Crystal record: PtPbSeTe (Pmn21)

PtPbSeTe was derived from SnGeSeTe (Pmn21; itself made from GeSe by substitution) by replacing Ge by Pb, then replacing Sn by Pt.

How was it computed?
r2SCAN+rVV10: meta-GGA DFT (our DFT code), gave the structure
rVV10: plane-wave DFT (our DFT code), relaxed for itself
PBEsol+SOC: plane-wave DFT (VASP), at the r2SCAN+rVV10 geometry
LDA: plane-wave DFT (VASP), relaxed for itself

Computing times, on virtual CPUs of a shared AMD EPYC server
Method | k-points | One run
r2SCAN+rVV10 (our DFT code) | 8×3×8 | 1.8 min on 1 CPU
rVV10 (our DFT code) | 8×3×8 | 78 s on 1 CPU
PBEsol+SOC (VASP) | 8×3×8 | not given
LDA (VASP) | 8×3×8 | not given
rSCAN (VASP) | 8×3×8 | not given
SCAN+rVV10 (VASP) | 8×3×8 | not given
HSE12s (our DFT code) | 4×2×4 | 1.7 min on 2 CPUs
HSE06 (VASP) | 4×2×4 | not given
One run is the wall time to compute the 8-atom cell from scratch, at fixed geometry with those k-points, plus any analysis of its bands, orbitals and charges, which differs between methods.

An atom moved by 0.9 Å as the cell relaxed, so its bonds may not be those that it was built with. The cell's proportions changed by 47% as it relaxed. The density of states is a broadened average over interpolated bands, and can be 20% or more from the value at the Fermi level itself.

What does the calculation predict?
Formation energy (eV/atom): r2SCAN+rVV10 gives −0.313, rVV10 gives −0.240, LDA gives −0.272
Volume per atom (Å³): r2SCAN+rVV10 gives 25.38, rVV10 gives 27.23, LDA gives 24.50
Density of states at E_F (states/eV per atom): r2SCAN+rVV10 gives 0.38, rVV10 gives 0.47, PBEsol+SOC gives 0.45, LDA gives 0.44
Highest phonon at Γ (cm⁻¹): r2SCAN+rVV10 gives 224, rVV10 gives 201

It has no band gap in r2SCAN+rVV10, and the states at the Fermi level are mainly Te p, Se p and Pt d.

What is known of its stability?
At 0 K, r2SCAN+rVV10 finds no imaginary vibration at the zone centre.

Where are the atoms?
data_PtPbSeTe
_symmetry_space_group_name_H-M 'Pmn21'
_symmetry_Int_Tables_number 31
_cell_length_a 4.172
_cell_length_b 9.35
_cell_length_c 5.205
_cell_angle_alpha 90
_cell_angle_beta 90
_cell_angle_gamma 90
loop_
_atom_site_label
_atom_site_fract_x
_atom_site_fract_y
_atom_site_fract_z
Pb1 0 0.729 0.1219
Se1 0 0.9363 0.559
Pt1 0 0.1545 0.2994
Te1 0 0.3869 0.0197